Relaxed structures: ZrPtSi4

Hydrostatic pressure was applied to ZrPtSi4. The atoms and the lattice relaxed at each pressure.

ZrPtSi4 (Amm2), at 3 GPa, relaxed in PBEsol (VASP):
{"group": "Amm2", "cell": {"a": 4.115, "b": 3.529, "c": 12.312}, "sites": [["Pt", "2a", 0, 0, 0.9025], ["Si", "2a", 0, 0, 0.2508], ["Si", "2a", 0, 0, 0.556], ["Si", "2b", 0.5, 0, 0.422], ["Si", "2b", 0.5, 0, 0.7705], ["Zr", "2b", 0.5, 0, 0.0983]]}

ZrPtSi4 (Amm2), at 6 GPa, relaxed in PBEsol (VASP):
{"group": "Amm2", "cell": {"a": 4.093, "b": 3.506, "c": 12.22}, "sites": [["Pt", "2a", 0, 0, 0.9027], ["Si", "2a", 0, 0, 0.25], ["Si", "2a", 0, 0, 0.5576], ["Si", "2b", 0.5, 0, 0.4218], ["Si", "2b", 0.5, 0, 0.7701], ["Zr", "2b", 0.5, 0, 0.0978]]}

ZrPtSi4 (Amm2), at 12 GPa, relaxed in PBEsol (VASP):
{"group": "Amm2", "cell": {"a": 4.052, "b": 3.469, "c": 12.056}, "sites": [["Pt", "2a", 0, 0, 0.9031], ["Si", "2a", 0, 0, 0.2488], ["Si", "2a", 0, 0, 0.5604], ["Si", "2b", 0.5, 0, 0.4215], ["Si", "2b", 0.5, 0, 0.7693], ["Zr", "2b", 0.5, 0, 0.097]]}
